Relaxed structures: TaWN2

Biaxial strain was applied to TaWN2 in the (100) plane. Positive strain is tensile. Indices refer to the conventional cell of the ordered crystal (Pmm2). On the hexagonal axes of the simpler crystal in which Ta and W aren't told apart, (100) is of the type {0001}. The atoms and the rest of the lattice relaxed, so that the only stress is the imposed one.

TaWN2 (Pmm2), -3% biaxial strain in the (100) plane, relaxed in PBE (GPAW):
{"group": "Pmm2", "cell": {"a": 2.825, "b": 2.935, "c": 4.891}, "sites": [["N", "1a", 0, 0, 0.6685], ["N", "1c", 0.5, 0, 0.1641], ["Ta", "1d", 0.5, 0.5, 0.4992], ["W", "1b", 0, 0.5, 0.0015]]}

TaWN2 (Pmm2), -1.5% biaxial strain in the (100) plane, relaxed in PBE (GPAW):
{"group": "Pmm2", "cell": {"a": 2.869, "b": 2.912, "c": 4.967}, "sites": [["N", "1a", 0, 0, 0.6683], ["N", "1c", 0.5, 0, 0.1643], ["Ta", "1d", 0.5, 0.5, 0.4991], ["W", "1b", 0, 0.5, 0.0017]]}

TaWN2 (Pmm2), +1.5% biaxial strain in the (100) plane, relaxed in PBE (GPAW):
{"group": "Pmm2", "cell": {"a": 2.867, "b": 2.956, "c": 5.118}, "sites": [["N", "1a", 0, 0, 0.3321], ["N", "1b", 0, 0.5, 0.8354], ["Ta", "1d", 0.5, 0.5, 0.5007], ["W", "1c", 0.5, 0, 0.9984]]}

TaWN2 (Pmm2), +3% biaxial strain in the (100) plane, relaxed in PBE (GPAW):
{"group": "Pmm2", "cell": {"a": 2.843, "b": 3.0, "c": 5.194}, "sites": [["N", "1a", 0, 0, 0.3321], ["N", "1b", 0, 0.5, 0.8353], ["Ta", "1d", 0.5, 0.5, 0.5004], ["W", "1c", 0.5, 0, 0.9989]]}

TaWN2 (Pmm2), +3% biaxial strain in the (100) plane, other dimensions held, relaxed in PBE (GPAW):
{"group": "Pmm2", "cell": {"a": 2.89, "b": 3.0, "c": 5.194}, "sites": [["N", "1a", 0, 0, 0.3325], ["N", "1b", 0, 0.5, 0.8351], ["Ta", "1d", 0.5, 0.5, 0.5007], ["W", "1c", 0.5, 0, 0.9982]]}
